Relaxed structures: In4Se3S

Shear strain was applied to In4Se3S between [11-20] and [0001]. The strain is the decrease of the right angle between them, in hundredths of a radian. Only the atoms relaxed in the strained cells.

In4Se3S (P3m1), +2.25% shear strain between [11-20] and [0001], relaxed in r2SCAN+D3(BJ) (VASP):
8
Lattice="1.9922 0.0226 3.4507 1.9922 0.0226 -3.4507 0.1874 16.8002 0" pbc="T T T"
In 2.042 2.875 -1.158
In 2.044 5.66 -1.157
S 2.143 10.037 -1.145
Se 2.115 15.213 -1.141
Se 2.055 1.588 1.142
Se 2.03 6.943 1.143
In 2.131 11.138 1.155
In 2.129 13.928 1.16

In4Se3S (P3m1), +2.25% shear strain between [11-20] and [0001], relaxed in rev-vdW-DF2 (VASP):
8
Lattice="2.0067 0.0225 3.4757 2.0067 0.0225 -3.4757 0.1888 16.7579 0" pbc="T T T"
In 2.058 2.853 -1.165
In 2.055 5.655 -1.167
S 2.162 9.977 -1.151
Se 2.128 15.219 -1.151
Se 2.041 6.963 1.15
Se 2.072 1.538 1.152
In 2.15 11.099 1.167
In 2.142 13.908 1.166

In4Se3S (P3m1), +4.5% shear strain between [11-20] and [0001], relaxed in r2SCAN+D3(BJ) (VASP):
8
Lattice="1.9922 0.0452 3.4507 1.9922 0.0452 -3.4507 0.3748 16.8002 0" pbc="T T T"
In 2.1 2.899 -1.191
In 2.089 5.682 -1.191
S 2.296 10.062 -1.111
Se 2.232 15.233 -1.108
Se 2.128 1.613 1.109
Se 2.061 6.963 1.11
In 2.272 11.161 1.189
In 2.26 13.949 1.192

In4Se3S (P3m1), +4.5% shear strain between [11-20] and [0001], relaxed in rev-vdW-DF2 (VASP):
8
Lattice="2.0067 0.0451 3.4757 2.0067 0.0451 -3.4757 0.3776 16.7579 0" pbc="T T T"
In 2.111 2.876 -1.197
In 2.104 5.677 -1.198
S 2.313 10.002 -1.12
Se 2.252 15.239 -1.117
Se 2.14 1.563 1.119
Se 2.076 6.983 1.118
In 2.288 11.123 1.196
In 2.28 13.929 1.199

In4Se3S (P3m1), +6.75% shear strain between [11-20] and [0001], relaxed in r2SCAN+D3(BJ) (VASP):
8
Lattice="1.9922 0.0678 3.4507 1.9922 0.0678 -3.4507 0.5623 16.8002 0" pbc="T T T"
In 2.163 2.924 -1.24
In 2.132 5.705 -1.24
S 2.453 10.086 -1.062
Se 2.342 15.251 -1.057
Se 2.206 1.641 1.059
Se 2.089 6.984 1.06
In 2.416 11.183 1.238
In 2.386 13.969 1.242

In4Se3S (P3m1), +6.75% shear strain between [11-20] and [0001], relaxed in rev-vdW-DF2 (VASP):
8
Lattice="2.0067 0.0676 3.4757 2.0067 0.0676 -3.4757 0.5663 16.7579 0" pbc="T T T"
In 2.177 2.901 -1.254
In 2.148 5.699 -1.255
S 2.471 10.026 -1.065
Se 2.361 15.257 -1.059
Se 2.221 1.59 1.062
Se 2.104 7.004 1.062
In 2.433 11.145 1.252
In 2.405 13.95 1.257
